Relaxed structures: CsRbAgInBr6

In CsRbAgInBr6, one Ag atom in 4 was replaced by Mg or Ca. All runs used one cell of 40 atoms, in which the atoms and the lattice relaxed.

Mg substituting for Ag in CsRbAgInBr6 (F-43m), 1 in 4, relaxed in PBEsol (GPAW):
{"group": "P-43m", "cell": {"a": 10.904}, "sites": [["Ag", "3d", 0, 0, 0.5], ["Br", "6f", 0, 0, 0.2522], ["Br", "6g", 0.2563, 0.5, 0.5], ["Br", "12h", 0, 0.256, 0.5], ["Cs", "4e", 0.2483, 0.2483, 0.7517], ["In", "1a", 0, 0, 0], ["In", "3c", 0, 0.5, 0.5], ["Mg", "1b", 0.5, 0.5, 0.5], ["Rb", "4e", 0.2452, 0.2452, 0.2452]]}

Ca substituting for Ag in CsRbAgInBr6 (F-43m), 1 in 4, relaxed in PBEsol (GPAW):
{"group": "P-43m", "cell": {"a": 10.985}, "sites": [["Ag", "3d", 0, 0, 0.5], ["Br", "6f", 0, 0, 0.2524], ["Br", "6g", 0.2471, 0.5, 0.5], ["Br", "12h", 0, 0.2562, 0.5], ["Ca", "1b", 0.5, 0.5, 0.5], ["Cs", "4e", 0.2458, 0.2458, 0.7542], ["In", "1a", 0, 0, 0], ["In", "3c", 0, 0.5, 0.5], ["Rb", "4e", 0.2393, 0.2393, 0.2393]]}
